Crystal record: WCo2Ni2Si7 (R3m)

The starting structure is that of NiSi2 (Fm-3m), with 1/8 of the Si replaced by W and 1/2 of the Ni replaced by Co in one ordered arrangement.

Method
The geometry is from PBEsol (VASP, 450 eV cutoff) under symmetry constraints. Values from the machine-learned potential PET-OMat-S and r2SCAN (VASP) follow a separate relaxation.

Computing times, on virtual CPUs of a shared server
Method | k-points | One run
PBEsol (VASP) | 9×9×9 | 2.6 min on 4 CPUs
r2SCAN (VASP) | 9×9×9 | 3.6 min on 12 CPUs
PET-OMat-S | n/a | under 1 s on 1 CPU
One run is the wall time to compute the 12-atom cell from scratch, at fixed geometry with those k-points, plus any analysis of its bands, orbitals and charges, which differs between methods.

The density of states is a broadened average over interpolated bands, and can be 20% or more from the value at the Fermi level itself. The properties listed below are for a state with no moment on Co or Ni.

Structure
The crystal is trigonal (R3m). Its primitive cell in fractional coordinates:
a, b, c = 3.774, 3.774, 12.934 Å; α, β, γ = 98.39°, 98.39°, 60°
Si 0.3135 0.3135 0.9405
Si 0.9405 0.9405 0.8216
Si 0.5615 0.5615 0.6845
Si 0.8094 0.8094 0.4283
Si 0.4355 0.4355 0.3066
Si 0.0629 0.0629 0.1886
Si 0.6903 0.6903 0.0708
Co 0.4977 0.4977 0.4931
Co 0.7495 0.7495 0.2486
Ni 0.001 0.001 0.003
Ni 0.252 0.252 0.756
W 0.1861 0.1861 0.5583

Stability
At 0 K, PET-OMat-S finds no imaginary vibration in a supercell of 48 atoms.

Properties
Property | PBEsol | PET-OMat-S | r2SCAN
Formation energy (eV/atom) | −0.430 | −0.327 | −0.309
Bulk modulus (GPa) | n/a | 158 | n/a
Density of states within 0.4 eV of E_F (states/eV per atom) | 0.33 | n/a | 0.30